Relaxed structures: SrAu2AgAl2

In SrAu2AgAl2, every Sr atom was replaced by Mg or La. Each began in the structure of SrAu2AgAl2, and the atoms and the lattice relaxed within its symmetry.

SrAu2AgAl2 (P-3m1), relaxed in OFR2 (VASP):
{"group": "P-3m1", "cell": {"a": 4.4, "c": 7.411}, "sites": [["Ag", "1b", 0, 0, 0.5], ["Al", "2d", "1/3", "2/3", 0.6648], ["Au", "2d", "1/3", "2/3", 0.2958], ["Sr", "1a", 0, 0, 0]]}

MgAu2AgAl2 (P-3m1), relaxed in OFR2 (VASP):
{"group": "P-3m1", "cell": {"a": 4.481, "c": 5.693}, "sites": [["Ag", "1b", 0, 0, 0.5], ["Al", "2d", "1/3", "2/3", 0.7174], ["Au", "2d", "1/3", "2/3", 0.2342], ["Mg", "1a", 0, 0, 0]]}

LaAu2AgAl2 (P-3m1), relaxed in OFR2 (VASP):
{"group": "P-3m1", "cell": {"a": 4.409, "c": 7.136}, "sites": [["Ag", "1b", 0, 0, 0.5], ["Al", "2d", "1/3", "2/3", 0.6666], ["Au", "2d", "1/3", "2/3", 0.2799], ["La", "1a", 0, 0, 0]]}

LaAu2AgAl2 (P-3m1), held on the lattice of SrAu2AgAl2, relaxed in r2SCAN (our DFT code):
{"group": "P-3m1", "cell": {"a": 4.422, "c": 7.503}, "sites": [["Ag", "1b", 0, 0, 0.5], ["Al", "2d", "1/3", "2/3", 0.6615], ["Au", "2d", "1/3", "2/3", 0.2818], ["La", "1a", 0, 0, 0]]}

LaAu2AgAl2 (P-3m1), held on the lattice of SrAu2AgAl2, relaxed in PBEsol (our DFT code):
{"group": "P-3m1", "cell": {"a": 4.404, "c": 7.38}, "sites": [["Ag", "1b", 0, 0, 0.5], ["Al", "2d", "1/3", "2/3", 0.6641], ["Au", "2d", "1/3", "2/3", 0.2806], ["La", "1a", 0, 0, 0]]}

LaAu2AgAl2 (P-3m1), held on the lattice of SrAu2AgAl2, relaxed in OFR2 (VASP):
{"group": "P-3m1", "cell": {"a": 4.4, "c": 7.413}, "sites": [["Ag", "1b", 0, 0, 0.5], ["Al", "2d", "1/3", "2/3", 0.6641], ["Au", "2d", "1/3", "2/3", 0.2807], ["La", "1a", 0, 0, 0]]}
